Relaxed structures: LaAs

Biaxial strain was applied to LaAs in the (001) plane. Positive strain is tensile. The atoms and the rest of the lattice relaxed, so that the only stress is the imposed one.

LaAs (Fm-3m), -1% biaxial strain in the (001) plane, relaxed in PBEsol (GPAW):
{"group": "I4/mmm", "cell": {"a": 4.279, "c": 6.129}, "sites": [["As", "2b", 0, 0, 0.5], ["La", "2a", 0, 0, 0]]}

LaAs (Fm-3m), -2% biaxial strain in the (001) plane, relaxed in PBEsol (GPAW):
{"group": "I4/mmm", "cell": {"a": 4.236, "c": 6.145}, "sites": [["As", "2b", 0, 0, 0.5], ["La", "2a", 0, 0, 0]]}

LaAs (Fm-3m), -3% biaxial strain in the (001) plane, relaxed in PBEsol (GPAW):
{"group": "I4/mmm", "cell": {"a": 4.193, "c": 6.161}, "sites": [["As", "2b", 0, 0, 0.5], ["La", "2a", 0, 0, 0]]}

LaAs (Fm-3m), -3% biaxial strain in the (001) plane, other dimensions held, relaxed in PBEsol (GPAW):
{"group": "I4/mmm", "cell": {"a": 4.193, "c": 6.113}, "sites": [["As", "2b", 0, 0, 0.5], ["La", "2a", 0, 0, 0]]}
